Relaxed structures: Cr2B

Biaxial strain was applied to Cr2B in the (001) plane. Positive strain is tensile. The atoms and the rest of the lattice relaxed, so that the only stress is the imposed one.

Cr2B (Fddd), relaxed in r2SCAN:
{"group": "Fddd", "origin": 2, "cell": {"a": 4.189, "b": 7.293, "c": 14.507}, "sites": [["B", "16g", 0.125, 0.125, 0.4993], ["Cr", "16f", 0.125, 0.29, 0.625], ["Cr", "16g", 0.125, 0.125, 0.0421]]}

Cr2B (Fddd), relaxed in PBEsol:
{"group": "Fddd", "origin": 2, "cell": {"a": 4.172, "b": 7.272, "c": 14.445}, "sites": [["B", "16g", 0.125, 0.125, 0.4995], ["Cr", "16f", 0.125, 0.2903, 0.625], ["Cr", "16g", 0.125, 0.125, 0.0422]]}

Cr2B (Fddd), relaxed in HSE06:
{"group": "Fddd", "origin": 2, "cell": {"a": 4.155, "b": 7.257, "c": 14.408}, "sites": [["B", "16g", 0.125, 0.125, 0.251], ["Cr", "16f", 0.125, 0.2894, 0.125], ["Cr", "16g", 0.125, 0.125, 0.5421]]}

Cr2B (Fddd), +1.2% biaxial strain in the (001) plane, relaxed in r2SCAN:
{"group": "Fddd", "origin": 2, "cell": {"a": 4.24, "b": 7.381, "c": 14.414}, "sites": [["B", "16g", 0.125, 0.125, 0.4993], ["Cr", "16f", 0.125, 0.2899, 0.625], ["Cr", "16g", 0.125, 0.125, 0.0419]]}

Cr2B (Fddd), +1.2% biaxial strain in the (001) plane, relaxed in PBEsol:
{"group": "Fddd", "origin": 2, "cell": {"a": 4.222, "b": 7.359, "c": 14.349}, "sites": [["B", "16g", 0.125, 0.125, 0.4995], ["Cr", "16f", 0.125, 0.2903, 0.625], ["Cr", "16g", 0.125, 0.125, 0.042]]}

Cr2B (Fddd), +1.2% biaxial strain in the (001) plane, relaxed in HSE06:
{"group": "Fddd", "origin": 2, "cell": {"a": 4.205, "b": 7.344, "c": 14.32}, "sites": [["B", "16g", 0.125, 0.125, 0.4989], ["Cr", "16f", 0.125, 0.2893, 0.625], ["Cr", "16g", 0.125, 0.125, 0.0418]]}

Cr2B (Fddd), +2.4% biaxial strain in the (001) plane, relaxed in r2SCAN:
{"group": "Fddd", "origin": 2, "cell": {"a": 4.29, "b": 7.468, "c": 14.324}, "sites": [["B", "16g", 0.125, 0.125, 0.2507], ["Cr", "16f", 0.125, 0.2899, 0.125], ["Cr", "16g", 0.125, 0.125, 0.5417]]}

Cr2B (Fddd), +2.4% biaxial strain in the (001) plane, relaxed in PBEsol:
{"group": "Fddd", "origin": 2, "cell": {"a": 4.272, "b": 7.447, "c": 14.256}, "sites": [["B", "16g", 0.125, 0.125, 0.2506], ["Cr", "16f", 0.125, 0.2902, 0.125], ["Cr", "16g", 0.125, 0.125, 0.5417]]}

Cr2B (Fddd), +2.4% biaxial strain in the (001) plane, relaxed in HSE06:
{"group": "Fddd", "origin": 2, "cell": {"a": 4.255, "b": 7.431, "c": 14.235}, "sites": [["B", "16g", 0.125, 0.125, 0.2512], ["Cr", "16f", 0.125, 0.2893, 0.125], ["Cr", "16g", 0.125, 0.125, 0.5416]]}

Cr2B (Fddd), +3.6% biaxial strain in the (001) plane, relaxed in r2SCAN:
{"group": "Fddd", "origin": 2, "cell": {"a": 4.34, "b": 7.556, "c": 14.235}, "sites": [["B", "16g", 0.125, 0.125, 0.2508], ["Cr", "16f", 0.125, 0.2898, 0.125], ["Cr", "16g", 0.125, 0.125, 0.5414]]}

Cr2B (Fddd), +3.6% biaxial strain in the (001) plane, relaxed in PBEsol:
{"group": "Fddd", "origin": 2, "cell": {"a": 4.322, "b": 7.534, "c": 14.164}, "sites": [["B", "16g", 0.125, 0.125, 0.4994], ["Cr", "16f", 0.125, 0.2902, 0.625], ["Cr", "16g", 0.125, 0.125, 0.0414]]}

Cr2B (Fddd), +3.6% biaxial strain in the (001) plane, relaxed in HSE06:
{"group": "Fddd", "origin": 2, "cell": {"a": 4.305, "b": 7.518, "c": 14.151}, "sites": [["B", "16g", 0.125, 0.125, 0.4987], ["Cr", "16f", 0.125, 0.2893, 0.625], ["Cr", "16g", 0.125, 0.125, 0.0415]]}

Cr2B (Fddd), +3.6% biaxial strain in the (001) plane, other dimensions held, relaxed in r2SCAN:
{"group": "Fddd", "origin": 2, "cell": {"a": 4.34, "b": 7.556, "c": 14.506}, "sites": [["B", "16g", 0.125, 0.125, 0.2509], ["Cr", "16f", 0.125, 0.2893, 0.125], ["Cr", "16g", 0.125, 0.125, 0.5414]]}

Cr2B (Fddd), +3.6% biaxial strain in the (001) plane, other dimensions held, relaxed in PBEsol:
{"group": "Fddd", "origin": 2, "cell": {"a": 4.322, "b": 7.534, "c": 14.445}, "sites": [["B", "16g", 0.125, 0.125, 0.4993], ["Cr", "16f", 0.125, 0.2896, 0.625], ["Cr", "16g", 0.125, 0.125, 0.0414]]}

Cr2B (Fddd), +3.6% biaxial strain in the (001) plane, other dimensions held, relaxed in HSE06:
{"group": "Fddd", "origin": 2, "cell": {"a": 4.305, "b": 7.518, "c": 14.408}, "sites": [["B", "16g", 0.125, 0.125, 0.4987], ["Cr", "16f", 0.125, 0.2889, 0.625], ["Cr", "16g", 0.125, 0.125, 0.0414]]}
